Relaxed structures: Ba3B2As4

Biaxial strain was applied to Ba3B2As4 in the (010) plane. Positive strain is tensile. The atoms and the rest of the lattice relaxed, so that the only stress is the imposed one.

Ba3B2As4 (P212121), -2% biaxial strain in the (010) plane, relaxed in PBEsol:
{"group": "P2_12_12_1", "cell": {"a": 4.671, "b": 13.696, "c": 16.553}, "sites": [["As", "4a", 0.0958, 0.6065, 0.9996], ["As", "4a", 0.0971, 0.7415, 0.7489], ["As", "4a", 0.1923, 0.0028, 0.2067], ["As", "4a", 0.224, 0.8645, 0.4593], ["B", "4a", 0.1174, 0.992, 0.485], ["B", "4a", 0.2307, 0.8691, 0.7374], ["Ba", "4a", 0.0924, 0.8023, 0.1174], ["Ba", "4a", 0.1823, 0.5267, 0.6563], ["Ba", "4a", 0.2403, 0.6397, 0.397]]}

Ba3B2As4 (P212121), -1% biaxial strain in the (010) plane, relaxed in PBEsol:
{"group": "P2_12_12_1", "cell": {"a": 4.719, "b": 13.596, "c": 16.722}, "sites": [["As", "4a", 0.0881, 0.7406, 0.7506], ["As", "4a", 0.0922, 0.6076, 0.9994], ["As", "4a", 0.1855, 0.0033, 0.2092], ["As", "4a", 0.2269, 0.8638, 0.4604], ["B", "4a", 0.1167, 0.992, 0.4844], ["B", "4a", 0.2304, 0.8676, 0.738], ["Ba", "4a", 0.0863, 0.8035, 0.1174], ["Ba", "4a", 0.1778, 0.526, 0.6553], ["Ba", "4a", 0.2458, 0.6384, 0.3966]]}

Ba3B2As4 (P212121), +1% biaxial strain in the (010) plane, relaxed in PBEsol:
{"group": "P2_12_12_1", "cell": {"a": 4.814, "b": 13.39, "c": 17.059}, "sites": [["As", "4a", 0.0749, 0.739, 0.7542], ["As", "4a", 0.0903, 0.6093, 0.9985], ["As", "4a", 0.1706, 0.0045, 0.2132], ["As", "4a", 0.2338, 0.8629, 0.4627], ["B", "4a", 0.1138, 0.9924, 0.4832], ["B", "4a", 0.2315, 0.865, 0.7391], ["Ba", "4a", 0.0791, 0.8052, 0.1171], ["Ba", "4a", 0.168, 0.5245, 0.6543], ["Ba", "4a", 0.2415, 0.3637, 0.8959]]}

Ba3B2As4 (P212121), +2% biaxial strain in the (010) plane, relaxed in PBEsol:
{"group": "P2_12_12_1", "cell": {"a": 4.862, "b": 13.284, "c": 17.228}, "sites": [["As", "4a", 0.0694, 0.7383, 0.7562], ["As", "4a", 0.0904, 0.61, 0.9983], ["As", "4a", 0.1624, 0.0055, 0.2145], ["As", "4a", 0.2388, 0.8627, 0.4637], ["B", "4a", 0.1125, 0.9927, 0.4824], ["B", "4a", 0.2329, 0.8635, 0.7396], ["Ba", "4a", 0.0768, 0.8062, 0.1167], ["Ba", "4a", 0.1623, 0.5233, 0.6543], ["Ba", "4a", 0.2333, 0.3644, 0.8956]]}

Ba3B2As4 (P212121), +2% biaxial strain in the (010) plane, other dimensions held, relaxed in PBEsol:
{"group": "P2_12_12_1", "cell": {"a": 4.862, "b": 13.494, "c": 17.228}, "sites": [["As", "4a", 0.0765, 0.739, 0.755], ["As", "4a", 0.0922, 0.6098, 0.9998], ["As", "4a", 0.1652, 0.0068, 0.2138], ["As", "4a", 0.2316, 0.8645, 0.4634], ["B", "4a", 0.1065, 0.9928, 0.4827], ["B", "4a", 0.232, 0.8638, 0.739], ["Ba", "4a", 0.082, 0.8077, 0.1169], ["Ba", "4a", 0.1621, 0.5242, 0.6544], ["Ba", "4a", 0.2398, 0.362, 0.8958]]}
